Relaxed structures: W

In pure W, one W atom in 32 (12-fold site) was replaced by Mg or Ca. All runs used one cell of 32 atoms, in which the atoms and the lattice relaxed.

Mg substituting for W (12-fold site) in W (Pm-3n), 1 in 32, relaxed in r2SCAN:
{"group": "Im-3", "cell": {"a": 10.105}, "sites": [["Mg", "2a", 0, 0, 0], ["W", "6b", 0, 0, 0.5], ["W", "8c", 0.25, 0.25, 0.25], ["W", "24g", 0, 0.1259, 0.2505], ["W", "24g", 0, 0.3758, 0.2507]]}

Mg substituting for W (12-fold site) in W (Pm-3n), 1 in 32, relaxed in PBEsol:
{"group": "Im-3", "cell": {"a": 10.062}, "sites": [["Mg", "2a", 0, 0, 0], ["W", "6b", 0, 0, 0.5], ["W", "8c", 0.25, 0.25, 0.25], ["W", "24g", 0, 0.1258, 0.2505], ["W", "24g", 0, 0.3756, 0.2507]]}

Mg substituting for W (12-fold site) in W (Pm-3n), 1 in 32, relaxed in HSE06:
{"group": "Im-3", "cell": {"a": 10.085}, "sites": [["Mg", "2a", 0, 0, 0], ["W", "6b", 0, 0, 0.5], ["W", "8c", 0.25, 0.25, 0.25], ["W", "24g", 0, 0.1261, 0.2506], ["W", "24g", 0, 0.3761, 0.2508]]}

Ca substituting for W (12-fold site) in W (Pm-3n), 1 in 32, relaxed in r2SCAN:
{"group": "Im-3", "cell": {"a": 10.152}, "sites": [["Ca", "2a", 0, 0, 0], ["W", "6b", 0, 0, 0.5], ["W", "8c", 0.25, 0.25, 0.25], ["W", "24g", 0, 0.1267, 0.2581], ["W", "24g", 0, 0.3758, 0.2507]]}

Ca substituting for W (12-fold site) in W (Pm-3n), 1 in 32, relaxed in PBEsol:
{"group": "Im-3", "cell": {"a": 10.105}, "sites": [["Ca", "2a", 0, 0, 0], ["W", "6b", 0, 0, 0.5], ["W", "8c", 0.25, 0.25, 0.25], ["W", "24g", 0, 0.1265, 0.2574], ["W", "24g", 0, 0.3756, 0.2507]]}

Ca substituting for W (12-fold site) in W (Pm-3n), 1 in 32, relaxed in HSE06:
{"group": "Im-3", "cell": {"a": 10.138}, "sites": [["Ca", "2a", 0, 0, 0], ["W", "6b", 0, 0, 0.5], ["W", "8c", 0.25, 0.25, 0.25], ["W", "24g", 0, 0.1271, 0.2592], ["W", "24g", 0, 0.376, 0.2506]]}
